Relaxed structures: Mo3Ru3AgAl

In Mo3Ru3AgAl, every Mo atom was replaced by Ta or W. Each began in the structure of Mo3Ru3AgAl, and the atoms and the lattice relaxed within its symmetry.

Mo3Ru3AgAl (Pmm2), relaxed in TM (VASP):
{"group": "Pmm2", "cell": {"a": 4.888, "b": 4.981, "c": 4.871}, "sites": [["Ag", "1a", 0, 0, 0.9882], ["Al", "1d", 0.5, 0.5, 0.525], ["Mo", "1b", 0, 0.5, 0.2344], ["Mo", "2e", 0.2568, 0, 0.4929], ["Ru", "1b", 0, 0.5, 0.7231], ["Ru", "2h", 0.5, 0.2546, 0.0217]]}

Mo3Ru3AgAl (Pmm2), relaxed in r2SCAN+SOC (our DFT code):
{"group": "Pmm2", "cell": {"a": 4.891, "b": 4.999, "c": 4.872}, "sites": [["Ag", "1a", 0, 0, 0.9853], ["Al", "1d", 0.5, 0.5, 0.5292], ["Mo", "1b", 0, 0.5, 0.2326], ["Mo", "2e", 0.2589, 0, 0.4907], ["Ru", "1b", 0, 0.5, 0.7181], ["Ru", "2h", 0.5, 0.2559, 0.0266]]}

Ta3Ru3AgAl (Pmm2), relaxed in PBEsol (our DFT code):
{"group": "Pmm2", "cell": {"a": 5.026, "b": 5.036, "c": 4.889}, "sites": [["Ag", "1a", 0, 0, 0.011], ["Al", "1d", 0.5, 0.5, 0.4695], ["Ru", "1c", 0.5, 0, 0.2898], ["Ru", "2f", 0.2547, 0.5, 0.9755], ["Ta", "1c", 0.5, 0, 0.7773], ["Ta", "2g", 0, 0.253, 0.5007]]}

Ta3Ru3AgAl (Pmm2), relaxed in r2SCAN+SOC (our DFT code):
{"group": "Pmm2", "cell": {"a": 5.052, "b": 5.062, "c": 4.91}, "sites": [["Ag", "1a", 0, 0, 0.0118], ["Al", "1d", 0.5, 0.5, 0.469], ["Ru", "1c", 0.5, 0, 0.2911], ["Ru", "2f", 0.2551, 0.5, 0.9744], ["Ta", "1c", 0.5, 0, 0.7771], ["Ta", "2g", 0, 0.2533, 0.5011]]}

Ta3Ru3AgAl (Pmm2), relaxed in HSE06 (our DFT code):
{"group": "Pmm2", "cell": {"a": 5.04, "b": 5.055, "c": 4.894}, "sites": [["Ag", "1a", 0, 0, 0.0113], ["Al", "1d", 0.5, 0.5, 0.4659], ["Ru", "1c", 0.5, 0, 0.2968], ["Ru", "2f", 0.2554, 0.5, 0.9733], ["Ta", "1c", 0.5, 0, 0.7792], ["Ta", "2g", 0, 0.2538, 0.5001]]}

W3Ru3AgAl (Pmm2), unstable to distortion according to a learned potential, relaxed in PBEsol (our DFT code):
{"group": "Pmm2", "cell": {"a": 4.932, "b": 4.946, "c": 4.865}, "sites": [["Ag", "1a", 0, 0, 0.9805], ["Al", "1d", 0.5, 0.5, 0.5344], ["Ru", "1b", 0, 0.5, 0.7191], ["Ru", "2h", 0.5, 0.2539, 0.0324], ["W", "1b", 0, 0.5, 0.2288], ["W", "2e", 0.2523, 0, 0.4862]]}

W3Ru3AgAl (Pmm2), unstable to distortion according to a learned potential, relaxed in TM (VASP):
{"group": "Pmm2", "cell": {"a": 4.948, "b": 4.954, "c": 4.888}, "sites": [["Ag", "1a", 0, 0, 0.9822], ["Al", "1d", 0.5, 0.5, 0.5307], ["Ru", "1b", 0, 0.5, 0.7229], ["Ru", "2h", 0.5, 0.2534, 0.0281], ["W", "1b", 0, 0.5, 0.2322], ["W", "2e", 0.2525, 0, 0.4878]]}

W3Ru3AgAl (Pmm2), unstable to distortion according to a learned potential, relaxed in r2SCAN+SOC (our DFT code):
{"group": "Pmm2", "cell": {"a": 4.953, "b": 4.964, "c": 4.892}, "sites": [["Ag", "1a", 0, 0, 0.9786], ["Al", "1d", 0.5, 0.5, 0.5352], ["Ru", "1b", 0, 0.5, 0.7188], ["Ru", "2h", 0.5, 0.2543, 0.0339], ["W", "1b", 0, 0.5, 0.2296], ["W", "2e", 0.2524, 0, 0.485]]}

W3Ru3AgAl (Pmm2), unstable to distortion according to a learned potential, relaxed in HSE06 (our DFT code):
{"group": "Pmm2", "cell": {"a": 4.926, "b": 4.93, "c": 4.9}, "sites": [["Ag", "1a", 0, 0, 0.9759], ["Al", "1d", 0.5, 0.5, 0.5415], ["Ru", "1b", 0, 0.5, 0.7137], ["Ru", "2h", 0.5, 0.2539, 0.0377], ["W", "1b", 0, 0.5, 0.228], ["W", "2e", 0.2507, 0, 0.4827]]}

Ta3Ru3AgAl (Pmm2), held on the lattice of Mo3Ru3AgAl, relaxed in r2SCAN (our DFT code):
{"group": "Pmm2", "cell": {"a": 4.891, "b": 4.998, "c": 4.873}, "sites": [["Ag", "1a", 0, 0, 0.991], ["Al", "1d", 0.5, 0.5, 0.5289], ["Ru", "1b", 0, 0.5, 0.7131], ["Ru", "2h", 0.5, 0.2556, 0.021], ["Ta", "1b", 0, 0.5, 0.223], ["Ta", "2e", 0.2529, 0, 0.501]]}

Ta3Ru3AgAl (Pmm2), held on the lattice of Mo3Ru3AgAl, relaxed in PBEsol (our DFT code):
{"group": "Pmm2", "cell": {"a": 4.868, "b": 4.97, "c": 4.845}, "sites": [["Ag", "1a", 0, 0, 0.9915], ["Al", "1d", 0.5, 0.5, 0.5281], ["Ru", "1b", 0, 0.5, 0.7146], ["Ru", "2h", 0.5, 0.2553, 0.0201], ["Ta", "1b", 0, 0.5, 0.2233], ["Ta", "2e", 0.2527, 0, 0.5011]]}

Ta3Ru3AgAl (Pmm2), held on the lattice of Mo3Ru3AgAl, relaxed in r2SCAN+SOC (our DFT code):
{"group": "Pmm2", "cell": {"a": 4.891, "b": 4.999, "c": 4.872}, "sites": [["Ag", "1a", 0, 0, 0.9908], ["Al", "1d", 0.5, 0.5, 0.5289], ["Ru", "1b", 0, 0.5, 0.7133], ["Ru", "2h", 0.5, 0.2556, 0.0212], ["Ta", "1b", 0, 0.5, 0.2232], ["Ta", "2e", 0.2529, 0, 0.5007]]}

Ta3Ru3AgAl (Pmm2), held on the lattice of Mo3Ru3AgAl, relaxed in HSE06 (our DFT code):
{"group": "Pmm2", "cell": {"a": 4.843, "b": 4.952, "c": 4.89}, "sites": [["Ag", "1a", 0, 0, 0.99], ["Al", "1d", 0.5, 0.5, 0.5332], ["Ru", "1b", 0, 0.5, 0.7086], ["Ru", "2h", 0.5, 0.2558, 0.0226], ["Ta", "1b", 0, 0.5, 0.2208], ["Ta", "2e", 0.2527, 0, 0.5011]]}
